Tetragonal Li2TaNbSe6 from first principles

This crystal was derived from Li2TaNbO6 (P4/m; itself made from LiTaO3 by substitution) by replacing O by Se.

Method
VASP relaxed the cell in PBEsol, with PBE PAW potentials (Li_sv, Se, Nb_sv, Ta_pv), a 520 eV cutoff, Gaussian smearing of 0.1 eV. A copy was also relaxed with the machine-learned potential SevenNet-l3i5.

Computing times, on virtual CPUs of a shared server
Method | k-points | One run
PBEsol (VASP) | 5×5×7 | 2.9 min on 2 CPUs
r2SCAN (VASP) | 5×5×7 | 5.1 min on 4 CPUs
HSE06 (VASP) | 3×3×4 | 7.7 min on 16 CPUs
SevenNet-l3i5 | n/a | under 1 s on 1 CPU
One run is the wall time to compute the 10-atom cell from scratch, at fixed geometry with those k-points, plus any analysis of its bands, orbitals and charges, which differs between methods.

A machine-learned potential finds that this structure, once disturbed, distorts and gains at least 119 meV per atom. The density of states is a broadened average over interpolated bands, and can be 20% or more from the value at the Fermi level itself.

Structure
The crystal is tetragonal (P4/m). Its primitive cell in POSCAR format:
Li2TaNbSe6
1.0
6.6785 0 0
0 6.6785 0
0 0 5.0054
Li Se Nb Ta
2 6 1 1
Direct
0.5 0 0.5
0 0.5 0.5
0 0 0.5
0.6491 0.1504 0
0.1504 0.3509 0
0.5 0.5 0.5
0.8496 0.6491 0
0.3509 0.8496 0
0 0 0
0.5 0.5 0

Properties
Method | Formation energy (eV/atom) | Volume per atom (Å³) | Bulk modulus (GPa) | Density of states at E_F (states/eV per atom)
PBEsol | −0.679 | 22.33 | n/a | 0.26
SevenNet-l3i5 | −0.660 | 23.95 | 68 | n/a

It has no band gap in PBEsol, and the states at the Fermi level are mainly Se p and Nb d.

Stability
At 0 K, SevenNet-l3i5 finds it unstable, with imaginary vibration at the zone centre (down to 106i cm⁻¹).